Relaxed structures from a DFT study of Sr on Ga's site in GaAs (F-43m)

They can include metastable forms and reference structures, such as a clean host or a free molecule. Learned potentials proposed many of the starting structures, and made any amorphous part.

A periodic cell (As27Ga26Sr, charge -1), relaxed in r2SCAN:
54
Lattice="-8.502 0 8.502 0 8.502 8.502 -8.502 8.502 0" pbc="T T T"
Ga -5.653 2.899 2.81
Ga -2.854 0.094 2.855
Ga -8.471 5.572 2.936
As -4.224 4.318 4.22
As -7.067 7.125 4.217
As -9.879 9.994 4.226
Ga -5.638 0.06 5.638
Ga -2.811 2.9 5.645
Ga -11.32 5.691 5.629
Ga -8.494 8.537 5.64
Ga -8.509 2.767 5.749
Ga -5.663 5.7 5.656
As -9.858 12.822 7.043
As -7.076 4.266 7.073
As -9.905 7.118 7.06
As -4.225 7.121 7.064
As -12.739 9.977 7.06
As -7.061 9.951 7.062
Ga -11.28 2.855 8.432
Ga -14.104 5.718 8.399
Ga -5.735 2.781 8.502
Ga -2.923 5.582 8.461
Ga -8.483 5.701 8.485
Ga -11.324 8.549 8.469
Ga -5.642 8.535 8.493
Ga -8.482 11.374 8.479
Sr -8.843 16.264 8.903
As -9.902 4.285 9.899
As -12.749 7.142 9.889
As -7.056 7.116 9.909
As -15.653 9.912 9.86
As -9.897 9.956 9.9
As -4.232 9.991 9.884
As -12.824 12.666 9.869
As -7.049 12.824 9.86
As -10.644 14.876 10.642
Ga -8.432 2.865 11.28
Ga -11.302 5.743 11.297
Ga -8.47 8.547 11.324
Ga -14.183 8.611 11.282
Ga -11.332 11.355 11.335
Ga -14.12 14.194 11.319
As -9.893 7.141 12.747
As -12.738 9.923 12.744
As -7.063 9.976 12.743
As -15.555 12.767 12.699
As -9.872 12.66 12.839
As -12.762 15.677 12.769
Ga -8.405 5.714 14.094
Ga -14.14 11.372 14.139
Ga -11.283 8.605 14.188
As -15.455 15.578 15.442
As -12.7 12.763 15.561
As -9.859 9.887 15.671

A periodic cell (As27Ga26Sr, charge +1), relaxed in r2SCAN:
54
Lattice="-8.502 0 8.502 0 8.502 8.502 -8.502 8.502 0" pbc="T T T"
Ga -5.727 3.047 2.795
Ga -2.909 0.462 2.891
Ga -8.601 5.647 3.079
As -4.254 4.368 4.246
As -7.109 7.151 4.277
As -9.88 10.084 4.359
Ga -5.471 0.249 5.468
Ga -2.803 3.054 5.721
Ga -11.279 5.586 5.719
Ga -5.701 5.713 5.687
Ga -8.528 8.532 5.703
As -7.089 4.239 7.078
As -9.914 7.081 7.087
As -4.291 7.154 7.094
As -12.66 10.008 7.065
As -7.119 9.988 7.099
As -9.869 12.989 7.164
Ga -14.011 5.704 8.413
Ga -5.788 2.709 8.478
Ga -11.242 2.786 8.457
Ga -8.508 5.643 8.494
Ga -11.304 8.528 8.479
Ga -5.723 8.534 8.507
Ga -8.52 11.42 8.508
Ga -3.091 5.652 8.588
Sr -8.596 15.804 8.588
As -15.746 9.771 9.787
As -9.926 4.257 9.916
As -12.732 7.149 9.902
As -7.097 7.08 9.901
As -9.904 9.965 9.901
As -4.372 10.082 9.862
As -12.875 12.587 9.907
As -7.171 12.979 9.866
As -10.633 15.326 10.627
Ga -8.471 2.79 11.237
Ga -5.728 5.59 11.267
Ga -11.315 5.73 11.31
Ga -8.482 8.529 11.296
Ga -14.22 8.589 11.283
Ga -11.358 11.306 11.351
As -12.621 15.424 12.613
As -9.908 7.155 12.725
As -7.068 10.006 12.658
As -15.59 12.666 12.683
As -12.765 9.892 12.759
As -9.912 12.584 12.87
Ga -8.412 5.713 13.997
Ga -11.292 8.591 14.214
Ga -14.164 11.329 14.153
Ga -8.489 11.206 14.284
As -15.088 15.471 15.085
As -12.693 12.664 15.584
As -9.79 9.761 15.743

A periodic cell (As27Ga26Sr, atomic moments summing to 0.6 μB), relaxed in r2SCAN:
54
Lattice="-8.502 0 8.502 0 8.502 8.502 -8.502 8.502 0" pbc="T T T"
Ga -5.687 2.954 2.811
Ga -2.88 0.237 2.866
Ga -8.531 5.603 3.008
As -4.248 4.34 4.238
As -7.092 7.136 4.25
As -9.888 10.028 4.278
Ga -5.558 0.168 5.552
Ga -2.819 2.957 5.675
Ga -11.325 5.671 5.67
Ga -5.694 5.703 5.678
Ga -8.518 8.537 5.67
As -7.094 4.251 7.084
As -9.919 7.108 7.079
As -4.264 7.135 7.077
As -12.72 10.005 7.08
As -7.091 9.967 7.078
As -9.881 12.886 7.104
Ga -11.258 2.812 8.446
Ga -14.052 5.686 8.433
Ga -5.777 2.756 8.518
Ga -3.015 5.61 8.518
Ga -8.504 5.678 8.493
Ga -11.327 8.545 8.478
Ga -5.684 8.536 8.502
Ga -8.507 11.388 8.493
Sr -8.634 16.007 8.655
As -15.713 9.826 9.823
As -9.919 4.27 9.908
As -12.75 7.147 9.904
As -7.088 7.107 9.909
As -9.916 9.965 9.908
As -4.293 10.027 9.877
As -12.861 12.648 9.904
As -7.114 12.881 9.874
As -10.55 15.145 10.541
Ga -8.456 2.819 11.251
Ga -11.316 5.731 11.305
Ga -5.677 5.674 11.314
Ga -8.488 8.544 11.317
Ga -14.213 8.604 11.286
Ga -11.358 11.34 11.35
As -9.915 7.148 12.74
As -7.088 10.001 12.715
As -15.583 12.714 12.685
As -12.718 15.617 12.713
As -12.759 9.906 12.753
As -9.913 12.645 12.858
Ga -8.442 5.69 14.039
Ga -14.156 11.356 14.146
Ga -11.296 8.602 14.206
Ga -8.528 11.25 14.275
As -15.214 15.443 15.202
As -12.693 12.71 15.577
As -9.827 9.812 15.712

A periodic cell (As27Ga26Sr, charge -1), relaxed in r2SCAN:
54
Lattice="-8.502 0 8.502 0 8.502 8.502 -8.502 8.502 0" pbc="T T T"
Sr -7.835 8.486 0.703
Ga -2.884 5.693 2.827
Ga -0.106 2.849 2.866
Ga -5.528 8.523 3.006
As -4.319 4.256 4.212
As -7.144 7.087 4.212
As -10.024 9.871 4.21
Ga -2.905 2.824 5.626
Ga -5.706 5.691 5.648
Ga -0.05 5.654 5.645
Ga -8.564 8.505 5.642
Ga -5.702 11.343 5.664
As -12.822 9.873 7.01
As -9.99 12.757 7.044
As -7.121 4.256 7.053
As -9.969 7.069 7.067
As -4.271 7.102 7.069
As -7.141 9.913 7.064
Ga -5.665 2.85 8.429
Ga -8.545 5.652 8.49
Ga -2.888 5.654 8.481
Ga -11.393 8.505 8.473
Ga -5.716 8.491 8.484
Ga -8.572 11.344 8.464
As -9.983 4.257 9.914
As -12.824 7.086 9.89
As -7.129 7.065 9.909
As -9.97 9.913 9.896
As -4.308 9.927 9.891
As -12.757 12.747 9.855
As -7.164 12.787 9.873
As -10.107 15.519 9.951
As -14.952 10.599 10.587
Ga -5.73 5.593 11.306
Ga -2.957 8.436 11.307
Ga -8.552 8.492 11.322
Ga -11.37 11.345 11.334
Ga -5.751 11.349 11.284
Ga -8.648 14.148 11.321
As -7.146 9.929 12.73
As -12.823 15.535 12.714
As -9.966 7.101 12.767
As -15.683 12.744 12.779
As -9.941 12.708 12.789
As -12.637 9.92 12.902
Ga -5.729 8.439 14.078
Ga -11.389 14.147 14.149
Ga -8.583 11.276 14.227
Ga -11.21 8.555 14.328
As -15.583 15.519 15.43
As -12.751 12.708 15.598
As -9.759 9.847 15.784
Ga -14.218 14.147 16.89
Ga -11.315 11.275 16.958

A periodic cell (As64Ga63Sr, charge -1), relaxed in r2SCAN:
128
Lattice="-11.336 0 11.336 0 11.336 11.336 -11.336 11.336 0" pbc="T T T"
Ga -5.653 5.654 0.004
Ga -5.669 2.839 2.835
Ga -8.509 5.684 2.83
Ga -2.902 0.047 2.903
Ga -11.319 8.395 2.942
As -7.086 7.096 4.246
As -9.912 9.935 4.24
As -12.733 12.782 4.244
As -4.251 4.26 4.25
Ga -5.709 0.006 5.711
Ga -8.505 2.84 5.667
Ga -2.834 2.839 5.667
Ga -5.669 5.677 5.667
Ga -0.002 5.656 5.656
Ga -8.513 8.501 5.665
Ga -11.347 11.332 5.661
Ga -5.669 11.323 5.674
Ga -8.5 14.163 5.667
As -7.083 4.258 7.084
As -9.92 7.077 7.091
As -4.248 7.095 7.086
As -12.756 9.918 7.086
As -7.094 9.909 7.092
As -9.924 12.748 7.082
As -15.591 12.763 7.087
As -12.756 15.59 7.09
Ga -5.664 2.84 8.504
Ga -8.509 5.663 8.509
Ga -2.829 5.683 8.507
Ga -11.338 8.499 8.501
Ga -5.668 8.5 8.511
Ga -14.172 11.342 8.498
Ga -8.504 11.338 8.505
Ga -11.333 14.172 8.501
Ga -5.663 14.162 8.504
Ga -8.497 16.997 8.498
As -9.921 4.24 9.922
As -12.751 7.082 9.921
As -7.09 7.076 9.92
As -15.585 9.92 9.914
As -9.919 9.917 9.921
As -4.243 9.931 9.911
As -7.081 12.747 9.926
As -18.421 12.76 9.913
As -12.751 12.756 9.918
As -15.587 15.59 9.915
As -9.922 15.59 9.923
As -12.723 18.447 9.9
Ga -11.336 5.657 11.339
Ga -2.933 8.402 11.314
Ga -14.169 8.502 11.331
Ga -8.499 8.498 11.338
Ga -17.009 11.338 11.328
Ga -11.335 11.337 11.336
Ga -5.661 11.33 11.348
Ga -14.171 14.173 11.333
Ga -8.5 14.171 11.334
Ga -17.071 16.93 11.336
Ga -11.339 17.016 11.338
Ga -19.862 14.143 11.351
Sr -11.688 22.065 11.742
As -18.435 9.93 12.742
As -15.587 12.753 12.749
As -4.247 12.78 12.738
As -12.748 15.586 12.749
As -15.674 18.318 12.726
As -9.903 18.448 12.724
As -12.754 4.245 12.755
As -15.587 7.091 12.754
As -9.918 7.083 12.753
As -12.751 9.918 12.753
As -7.083 9.917 12.759
As -21.25 12.783 12.761
As -9.917 12.756 12.753
As -18.456 15.544 12.761
As -7.091 15.591 12.758
As -13.459 20.556 13.459
Ga -14.164 5.671 14.164
Ga -17.012 8.518 14.157
Ga -11.33 8.502 14.171
Ga -14.167 11.341 14.169
Ga -8.497 11.341 14.174
Ga -19.838 11.401 14.155
Ga -22.616 14.186 14.16
Ga -17.006 14.159 14.178
Ga -11.333 14.172 14.173
Ga -19.835 17.002 14.172
Ga -14.172 16.996 14.173
Ga -16.986 19.834 14.17
As -12.753 7.09 15.588
As -15.584 9.919 15.584
As -9.913 9.92 15.587
As -18.406 12.742 15.607
As -12.748 12.752 15.59
As -7.087 12.762 15.594
As -21.248 15.597 15.598
As -15.585 15.577 15.591
As -9.915 15.589 15.589
As -18.406 18.415 15.58
As -12.728 18.314 15.683
As -15.651 21.294 15.655
Ga -14.158 8.517 17.011
Ga -11.328 11.336 17.012
Ga -14.175 14.157 17.012
Ga -17.005 16.991 17.008
Ga -19.828 19.826 16.991
Ga -14.169 19.834 16.992
Ga -11.335 16.925 17.078
As -12.744 9.927 18.435
As -15.6 12.739 18.414
As -9.913 12.758 18.423
As -18.421 15.573 18.425
As -21.241 18.382 18.379
As -15.577 18.413 18.412
As -18.42 21.241 18.422
As -12.758 15.537 18.466
Ga -14.15 11.396 19.847
Ga -14.171 16.998 19.84
Ga -22.597 19.83 19.788
Ga -16.991 19.825 19.831
Ga -19.806 22.668 19.807
Ga -11.352 14.131 19.875
As -21.138 21.196 21.132
As -18.378 18.382 21.245
As -12.748 12.758 21.27
As -15.592 15.59 21.255
Ga -14.152 14.174 22.62
Ga -19.792 19.832 22.594

A periodic cell (As64Ga63Sr, charge -1), relaxed in r2SCAN:
128
Lattice="-11.336 0 11.336 0 11.336 11.336 -11.336 11.336 0" pbc="T T T"
Ga -5.657 5.654 0.006
Ga -5.667 2.834 2.837
Ga -8.504 5.678 2.832
Ga -2.913 0.042 2.915
Ga -11.319 8.398 2.938
As -4.249 4.26 4.249
As -7.083 7.094 4.249
As -9.905 9.934 4.239
As -12.734 12.779 4.243
Ga -5.71 0.004 5.711
Ga -8.504 2.837 5.665
Ga -2.836 2.836 5.666
Ga -5.671 5.672 5.67
Ga -0.003 5.657 5.661
Ga -8.511 8.5 5.668
Ga -11.344 11.331 5.661
Ga -5.669 11.322 5.675
As -7.087 4.255 7.087
As -9.921 7.074 7.088
As -4.249 7.093 7.083
As -12.757 9.912 7.079
As -7.09 9.908 7.091
As -15.593 12.758 7.086
As -9.921 12.751 7.082
As -12.758 15.587 7.086
Ga -5.664 2.838 8.503
Ga -8.508 5.667 8.509
Ga -2.833 5.678 8.503
Ga -11.337 8.498 8.499
Ga -5.669 8.499 8.511
Ga -14.173 11.335 8.494
Ga -8.503 11.336 8.504
Ga -11.336 14.172 8.502
Ga -5.663 14.166 8.503
As -9.918 4.24 9.919
As -12.752 7.081 9.919
As -7.089 7.073 9.922
As -15.587 9.919 9.917
As -9.919 9.915 9.92
As -4.241 9.931 9.906
As -7.081 12.75 9.923
As -18.422 12.759 9.912
As -12.756 12.75 9.917
As -15.589 15.589 9.916
As -9.916 15.592 9.917
As -12.727 18.438 9.899
Ga -11.335 5.657 11.337
Ga -2.931 8.403 11.316
Ga -14.17 8.5 11.333
Ga -8.498 8.498 11.339
Ga -17.012 11.338 11.331
Ga -11.335 11.335 11.337
Ga -5.66 11.33 11.345
Ga -14.171 14.175 11.334
Ga -8.501 14.171 11.337
Ga -17.065 16.938 11.336
Ga -11.339 17.01 11.339
Ga -19.853 14.152 11.354
Sr -11.694 22.118 11.738
As -18.434 9.925 12.744
As -15.586 12.752 12.749
As -4.243 12.777 12.737
As -15.674 18.327 12.731
As -9.9 18.44 12.728
As -12.75 4.243 12.753
As -15.588 7.086 12.754
As -9.917 7.081 12.754
As -12.754 9.918 12.755
As -7.078 9.911 12.759
As -9.916 12.75 12.757
As -21.223 12.794 12.782
As -18.445 15.552 12.759
As -12.758 15.593 12.758
As -7.087 15.587 12.76
As -13.458 20.562 13.457
Ga -14.161 5.669 14.161
Ga -17.011 8.515 14.157
Ga -11.332 8.5 14.171
Ga -14.171 11.339 14.172
Ga -8.493 11.334 14.175
Ga -19.823 11.399 14.164
Ga -22.613 14.192 14.165
Ga -17.008 14.16 14.175
Ga -11.333 14.175 14.172
Ga -19.835 16.996 14.171
Ga -14.181 17.005 14.181
Ga -16.988 19.832 14.179
As -12.753 7.085 15.589
As -15.587 9.915 15.587
As -9.916 9.918 15.589
As -18.399 12.746 15.614
As -12.748 12.752 15.587
As -7.085 12.757 15.595
As -21.25 15.602 15.605
As -15.586 15.57 15.59
As -9.916 15.59 15.591
As -18.416 18.414 15.582
As -12.732 18.323 15.681
As -15.658 21.286 15.661
Ga -14.158 8.514 17.01
Ga -11.33 11.336 17.014
Ga -19.834 14.168 17.003
Ga -14.173 14.158 17.012
Ga -16.999 16.997 17.002
Ga -19.83 19.83 16.998
Ga -14.178 19.831 16.993
Ga -11.337 16.932 17.073
As -12.745 9.923 18.433
As -15.606 12.744 18.407
As -9.912 12.759 18.424
As -18.413 15.576 18.418
As -21.243 18.382 18.383
As -15.58 18.413 18.421
As -18.415 21.241 18.418
As -12.757 15.543 18.456
Ga -14.158 11.393 19.832
Ga -19.826 16.997 19.828
Ga -14.169 16.994 19.84
Ga -22.598 19.828 19.791
Ga -16.997 19.829 19.833
Ga -19.802 22.665 19.803
Ga -11.354 14.14 19.867
As -21.131 21.189 21.127
As -12.769 12.769 21.244
As -18.38 18.38 21.246
As -15.599 15.596 21.255
Ga -14.157 14.182 22.617
Ga -19.792 19.829 22.596

A periodic cell (As64Ga63Sr, charge +1), relaxed in r2SCAN:
128
Lattice="-11.336 0 11.336 0 11.336 11.336 -11.336 11.336 0" pbc="T T T"
Ga -5.691 2.888 2.839
Ga -8.508 5.735 2.831
Ga -2.951 0.184 2.954
Ga -11.371 8.448 2.992
As -4.249 4.281 4.251
As -7.081 7.12 4.255
As -9.917 9.948 4.264
As -12.737 12.817 4.291
Ga -8.493 2.881 5.643
Ga -5.662 0.057 5.664
Ga -2.837 2.889 5.693
Ga -11.324 5.612 5.728
Ga -5.665 5.692 5.667
Ga -14.167 8.498 5.702
Ga -8.509 8.512 5.68
Ga -11.345 11.348 5.683
Ga -5.669 11.326 5.671
Ga -8.502 14.168 5.664
As -7.079 4.276 7.081
As -9.919 7.08 7.092
As -4.252 7.121 7.082
As -12.75 9.924 7.096
As -7.094 9.928 7.096
As -15.574 12.775 7.092
As -9.924 12.768 7.093
As -12.75 15.628 7.111
Ga -8.373 0.167 8.375
Ga -5.64 2.882 8.495
Ga -14.161 5.66 8.512
Ga -8.509 5.665 8.512
Ga -2.829 5.735 8.509
Ga -16.979 8.511 8.508
Ga -11.333 8.499 8.509
Ga -5.678 8.512 8.511
Ga -14.163 11.349 8.505
Ga -8.508 11.349 8.508
Ga -11.339 14.188 8.508
Ga -5.663 14.168 8.503
Ga -8.495 16.989 8.497
As -9.92 4.237 9.923
As -12.749 7.083 9.922
As -7.09 7.081 9.922
As -15.574 9.929 9.922
As -9.919 9.923 9.92
As -4.263 9.948 9.919
As -18.38 12.811 9.928
As -12.748 12.766 9.924
As -7.093 12.768 9.925
As -15.56 15.622 9.918
As -9.928 15.609 9.928
As -12.728 18.506 9.947
Ga -16.954 5.632 11.345
Ga -5.724 5.613 11.326
Ga -11.334 5.658 11.335
Ga -19.7 8.469 11.304
Ga -14.161 8.503 11.336
Ga -8.508 8.499 11.335
Ga -16.991 11.348 11.327
Ga -11.334 11.34 11.336
Ga -5.682 11.349 11.346
Ga -14.166 14.183 11.335
Ga -8.507 14.188 11.341
Ga -11.339 17.034 11.341
Ga -2.989 8.448 11.371
Ga -19.888 14.138 11.372
Sr -11.365 21.745 11.371
As -21.299 12.691 12.712
As -15.581 12.765 12.75
As -4.288 12.816 12.739
As -12.747 15.603 12.749
As -9.946 18.508 12.73
As -12.749 4.243 12.751
As -15.58 7.09 12.751
As -9.92 7.082 12.751
As -12.751 9.926 12.752
As -7.094 9.924 12.751
As -18.411 9.951 12.759
As -9.921 12.766 12.751
As -18.448 15.552 12.759
As -7.109 15.628 12.753
As -15.674 18.331 12.783
As -13.291 20.916 13.292
Ga -22.628 14.15 14.119
Ga -14.157 5.675 14.159
Ga -8.509 5.66 14.163
Ga -16.993 8.518 14.163
Ga -11.334 8.503 14.162
Ga -5.699 8.498 14.169
Ga -14.164 11.348 14.166
Ga -8.503 11.348 14.165
Ga -19.852 11.407 14.157
Ga -17.014 14.159 14.174
Ga -11.332 14.184 14.168
Ga -14.184 16.971 14.186
As -12.749 7.09 15.582
As -15.579 9.93 15.581
As -9.921 9.928 15.576
As -18.412 12.745 15.606
As -12.747 12.765 15.582
As -7.09 12.775 15.576
As -21.252 15.563 15.568
As -15.6 15.566 15.601
As -9.916 15.622 15.563
As -18.43 18.41 15.589
As -15.627 21.23 15.63
As -12.781 18.33 15.677
Ga -11.343 5.633 16.956
Ga -14.16 8.518 16.995
Ga -8.506 8.511 16.98
Ga -11.325 11.348 16.993
Ga -14.172 14.158 17.015
Ga -17.005 17.003 17.007
As -21.232 18.353 18.349
As -12.756 9.951 18.413
As -15.604 12.746 18.415
As -9.926 12.811 18.384
As -18.418 15.579 18.419
As -15.587 18.41 18.432
As -18.371 21.243 18.373
As -12.758 15.551 18.452
Ga -11.302 8.47 19.703
Ga -14.156 11.406 19.853
Ga -11.371 14.137 19.892
As -20.773 20.973 20.775
As -18.347 18.352 21.234
As -12.711 12.688 21.302
As -15.566 15.562 21.253
Ga -14.117 14.149 22.63

A periodic cell (As64Ga63Sr, atomic moments summing to 0.6 μB), relaxed in r2SCAN:
128
Lattice="-11.336 0 11.336 0 11.336 11.336 -11.336 11.336 0" pbc="T T T"
Ga -5.63 5.635 0.005
Ga -5.683 2.861 2.839
Ga -8.504 5.711 2.832
Ga -2.939 0.125 2.941
Ga -11.348 8.413 2.981
As -4.25 4.271 4.25
As -7.081 7.111 4.252
As -9.916 9.942 4.254
As -12.736 12.798 4.271
Ga -0.003 5.637 5.632
Ga -5.67 0.025 5.673
Ga -8.496 2.858 5.653
Ga -2.839 2.863 5.683
Ga -11.327 5.606 5.728
Ga -5.668 5.683 5.669
Ga -14.178 8.498 5.686
Ga -8.513 8.507 5.676
Ga -11.349 11.338 5.677
Ga -5.669 11.317 5.671
Ga -8.502 14.164 5.663
As -7.083 4.266 7.084
As -9.922 7.078 7.092
As -4.251 7.112 7.082
As -12.755 9.915 7.091
As -7.096 9.919 7.096
As -15.582 12.765 7.086
As -9.925 12.76 7.089
As -12.755 15.61 7.099
Ga -8.381 0.093 8.383
Ga -5.65 2.859 8.497
Ga -14.163 5.655 8.508
Ga -8.511 5.663 8.512
Ga -2.831 5.711 8.504
Ga -16.991 8.5 8.498
Ga -11.337 8.497 8.508
Ga -5.676 8.507 8.513
Ga -14.172 11.34 8.5
Ga -8.509 11.343 8.509
Ga -11.341 14.18 8.507
Ga -5.661 14.164 8.504
As -9.92 4.233 9.922
As -12.751 7.078 9.921
As -7.092 7.078 9.923
As -15.582 9.918 9.917
As -9.921 9.919 9.922
As -4.255 9.942 9.916
As -18.4 12.788 9.921
As -12.753 12.755 9.919
As -7.089 12.76 9.925
As -15.572 15.606 9.914
As -9.918 15.601 9.919
As -12.729 18.475 9.929
Ga -5.723 5.609 11.329
Ga -11.335 5.653 11.336
Ga -2.978 8.416 11.345
Ga -19.728 8.468 11.291
Ga -14.165 8.499 11.334
Ga -8.507 8.497 11.338
Ga -16.998 11.342 11.324
Ga -11.336 11.336 11.338
Ga -5.677 11.339 11.349
Ga -14.168 14.178 11.332
Ga -8.505 14.18 11.342
Ga -11.339 17.016 11.339
Ga -19.873 14.142 11.367
Sr -11.434 21.869 11.457
As -21.275 12.731 12.739
As -15.583 12.758 12.748
As -4.269 12.797 12.737
As -9.93 18.476 12.73
As -12.751 4.241 12.752
As -15.583 7.085 12.751
As -9.92 7.079 12.752
As -18.419 9.942 12.753
As -12.752 9.918 12.752
As -7.09 9.915 12.756
As -9.917 12.754 12.754
As -18.443 15.554 12.757
As -12.754 15.595 12.756
As -7.098 15.61 12.756
As -15.676 18.329 12.771
As -13.32 20.805 13.32
Ga -22.625 14.163 14.139
Ga -14.159 5.671 14.16
Ga -16.999 8.516 14.158
Ga -11.333 8.5 14.166
Ga -5.684 8.498 14.18
Ga -14.164 11.343 14.165
Ga -8.499 11.339 14.174
Ga -19.843 11.403 14.158
Ga -17.013 14.155 14.173
Ga -11.33 14.177 14.169
Ga -19.841 16.993 14.165
Ga -14.187 16.977 14.188
As -12.749 7.085 15.584
As -15.579 9.922 15.579
As -9.916 9.917 15.583
As -18.406 12.741 15.61
As -12.747 12.758 15.584
As -7.085 12.764 15.584
As -21.252 15.575 15.579
As -15.598 15.561 15.6
As -9.913 15.606 15.574
As -18.426 18.407 15.586
As -15.633 21.255 15.635
As -12.77 18.326 15.68
Ga -14.157 8.516 16.998
Ga -8.496 8.501 16.993
Ga -11.323 11.341 16.999
Ga -14.171 14.155 17.016
Ga -17.004 16.997 17.006
As -12.752 9.941 18.419
As -15.607 12.74 18.409
As -9.92 12.787 18.403
As -12.754 15.549 18.45
As -18.415 15.57 18.416
As -21.24 18.359 18.358
As -15.584 18.406 18.428
As -18.37 21.246 18.372
Ga -11.291 8.47 19.729
Ga -14.157 11.401 19.846
Ga -19.826 16.993 19.827
Ga -11.367 14.134 19.882
As -20.873 21.024 20.873
As -18.356 18.357 21.241
As -12.734 12.718 21.285
As -15.576 15.572 21.255
Ga -14.135 14.158 22.627

A periodic cell (As27Ga26Sr, charge +1), relaxed in r2SCAN:
54
Lattice="-8.502 0 8.502 0 8.502 8.502 -8.502 8.502 0" pbc="T T T"
Ga -5.854 8.506 2.693
Ga -5.453 2.816 2.807
Ga -8.286 5.482 3.032
Ga -11.259 8.42 2.963
As -4.129 4.264 4.269
As -7.018 7.058 4.348
As -9.851 9.925 4.277
Ga -8.053 2.875 5.647
Ga -5.742 11.369 5.639
Ga -11.435 5.718 5.744
Ga -5.474 5.721 5.707
Ga -14.163 8.451 5.748
Ga -8.484 8.49 5.708
Ga -11.272 11.32 5.71
As -6.922 4.36 7.144
As -9.928 7.09 7.099
As -4.06 7.17 7.14
As -12.747 9.926 7.098
As -7.058 9.917 7.109
As -9.857 12.758 7.106
Sr -1.049 8.599 8.296
Ga -11.388 3.116 8.422
Ga -8.47 5.723 8.503
Ga -11.359 8.503 8.513
Ga -5.587 8.546 8.503
Ga -8.485 11.321 8.53
Ga -5.833 14.297 8.515
Ga -14.206 11.251 8.559
Ga -11.291 14.06 8.6
As -15.768 9.869 9.77
As -9.877 4.306 9.919
As -12.807 7.104 9.912
As -7.032 7.137 9.905
As -9.929 9.921 9.924
As -4.021 9.887 9.854
As -12.827 12.728 9.912
As -7.005 12.662 9.967
As -9.975 15.141 10.377
Ga -11.322 5.73 11.305
Ga -5.687 5.68 11.343
Ga -8.47 8.543 11.319
Ga -16.954 11.316 11.292
Ga -11.446 11.277 11.283
As -12.969 9.915 12.62
As -9.883 7.123 12.73
As -6.9 9.878 12.677
As -15.641 12.786 12.721
As -12.796 15.599 12.783
As -10.117 12.512 12.99
Ga -11.421 8.604 13.908
Ga -16.95 14.217 14.19
As -10.287 10.706 14.808
As -12.952 12.871 15.605
As -15.706 15.715 15.615

A periodic cell (As64Ga63Sr, charge +1), relaxed in r2SCAN:
128
Lattice="-11.336 0 11.336 0 11.336 11.336 -11.336 11.336 0" pbc="T T T"
Ga -5.787 5.761 0.038
Ga -5.56 2.839 2.794
Ga -8.48 5.644 2.865
Ga -14.136 11.269 2.909
Ga -11.236 8.323 3.007
As -4.192 4.258 4.244
As -12.714 12.752 4.249
As -7.061 7.072 4.261
As -9.889 9.9 4.285
Ga -8.375 2.825 5.624
Ga -5.789 11.299 5.571
Ga -11.263 5.589 5.744
Ga -5.614 5.675 5.661
Ga -14.161 8.495 5.693
Ga -8.478 8.475 5.683
Ga -16.991 11.326 5.694
Ga -11.325 11.32 5.678
Ga -14.136 14.156 5.67
As -7.019 4.255 7.082
As -9.896 7.056 7.13
As -4.193 7.093 7.078
As -12.744 9.914 7.097
As -7.076 9.895 7.107
As -15.566 12.75 7.085
As -9.911 12.751 7.083
As -12.737 15.587 7.087
Ga -10.919 2.862 8.473
Ga -14.247 5.727 8.539
Ga -8.378 5.714 8.506
Ga -17.016 8.506 8.518
Ga -11.328 8.505 8.511
Ga -5.562 8.541 8.497
Ga -14.163 11.334 8.509
Ga -8.497 11.334 8.498
Ga -16.974 14.154 8.515
Ga -11.324 14.167 8.503
Ga -5.736 14.197 8.473
Ga -14.136 17.005 8.516
As -12.757 7.096 9.917
As -6.99 7.14 9.928
As -15.589 9.924 9.919
As -9.91 9.924 9.92
As -4.115 9.99 9.932
As -18.416 12.75 9.917
As -12.744 12.753 9.918
As -7.081 12.753 9.919
As -15.566 15.585 9.919
As -9.912 15.588 9.92
As -12.715 18.426 9.925
As -9.775 4.335 9.973
Sr -0.952 11.523 11.088
Ga -14.247 3.093 11.257
Ga -11.319 5.704 11.325
Ga -14.179 8.514 11.335
Ga -8.46 8.528 11.32
Ga -17.015 11.331 11.335
Ga -11.333 11.339 11.334
Ga -5.615 11.366 11.311
Ga -14.165 14.161 11.336
Ga -8.497 14.174 11.336
Ga -17 16.969 11.338
Ga -19.825 14.112 11.403
Ga -11.324 16.994 11.352
Ga -14.143 19.762 11.407
As -12.714 4.277 12.744
As -15.603 7.102 12.748
As -9.886 7.114 12.732
As -18.453 9.925 12.742
As -12.753 9.925 12.746
As -7.035 9.944 12.731
As -21.348 12.709 12.656
As -15.592 12.75 12.744
As -4.103 12.742 12.678
As -9.908 12.752 12.748
As -18.425 15.582 12.754
As -12.744 15.573 12.756
As -7.075 15.561 12.778
As -15.618 18.377 12.765
As -9.883 18.382 12.771
As -12.822 20.919 13.09
Ga -14.155 5.698 14.149
Ga -11.31 8.526 14.149
Ga -19.923 11.357 14.089
Ga -8.462 11.353 14.147
Ga -22.602 14.144 14.139
Ga -8.505 5.671 14.158
Ga -17.024 8.517 14.152
Ga -5.664 8.503 14.166
Ga -14.181 11.335 14.155
Ga -17.028 14.148 14.155
Ga -11.329 14.159 14.166
Ga -14.165 16.976 14.17
As -18.503 12.747 15.525
As -6.985 12.742 15.531
As -12.736 7.115 15.561
As -15.605 9.923 15.568
As -9.888 9.942 15.564
As -12.758 12.752 15.573
As -9.895 15.533 15.619
As -21.275 15.613 15.571
As -15.628 15.593 15.563
As -18.433 18.434 15.569
As -15.607 21.238 15.622
As -12.766 18.277 15.724
Ga -14.252 14.132 16.935
Ga -11.351 5.678 16.989
Ga -14.157 8.526 16.975
Ga -8.504 8.509 16.996
Ga -11.319 11.351 16.974
Ga -19.869 14.177 16.974
Ga -17.031 17.015 16.99
As -9.767 12.693 18.345
As -15.767 12.768 18.282
As -12.717 9.931 18.4
As -18.467 15.611 18.391
As -21.272 18.428 18.39
As -15.62 18.436 18.411
As -18.408 21.24 18.415
As -12.903 15.414 18.583
Ga -14.255 11.416 19.581
Ga -19.867 17.027 19.826
Ga -22.6 19.86 19.856
Ga -19.803 22.592 19.879
As -13.144 13.54 20.465
As -15.765 15.721 21.242
As -18.495 18.474 21.254
As -21.321 21.337 21.279
Ga -19.914 19.906 22.645
